Crystal record: Cu3Al2Sn (Amm2)

This crystal was modelled from Cu3In2Sn (Amm2; itself made from In by substitution) by replacing In by Al.

Method
VASP relaxed the cell in r2SCAN, with PBE PAW potentials (Al, Cu, Sn_d), a 500 eV cutoff, Gaussian smearing of 0.1 eV. A copy was also relaxed with PBEsol (VASP) and the machine-learned potential PET-OMAD-S.

Computing times, on virtual CPUs of a shared AMD EPYC server
Method | k-points | One run
r2SCAN (VASP) | 10×10×10 | not given
r2SCAN (GPAW) | 10×10×10 | 5.6 min on 8 CPUs
PBEsol (VASP) | 10×10×10 | not given
PET-OMAD-S | n/a | under 1 s on 1 CPU
One run is the wall time to compute the 6-atom cell from scratch, at fixed geometry with those k-points, plus any analysis of its bands, orbitals and charges, which differs between methods.

A machine-learned potential finds that this structure, once disturbed, distorts and gains at least 47 meV per atom. The density of states is a broadened average over interpolated bands, and can be 20% or more from the value at the Fermi level itself.

Properties
Method | Formation energy (eV/atom) | Volume per atom (Å³) | Density of states at E_F (states/eV per atom)
r2SCAN | 0.033 | 14.85 | 0.34
PBEsol | −0.009 | 14.74 | 0.36
PET-OMAD-S | −0.022 | 14.59 | n/a

It has no band gap in r2SCAN. RPA@r2SCAN in the program VASP has no result, as it didn't converge within the allowed steps.

Stability
At 0 K, PET-OMAD-S finds almost no stiffness against one strain. In r2SCAN it is unstable against its elements.

Structure
The crystal is orthorhombic (Amm2). Its primitive cell in fractional coordinates:
a, b, c = 3.933, 6.112, 6.112 Å; α, β, γ = 37.32°, 90°, 90°
Cu 0 0.013 0.013
Cu 0.5 0.5103 0.5103
Cu 0.5 0.8187 0.8187
Al 0.5 0.1537 0.1537
Al 0 0.6553 0.6553
Sn 0 0.349 0.349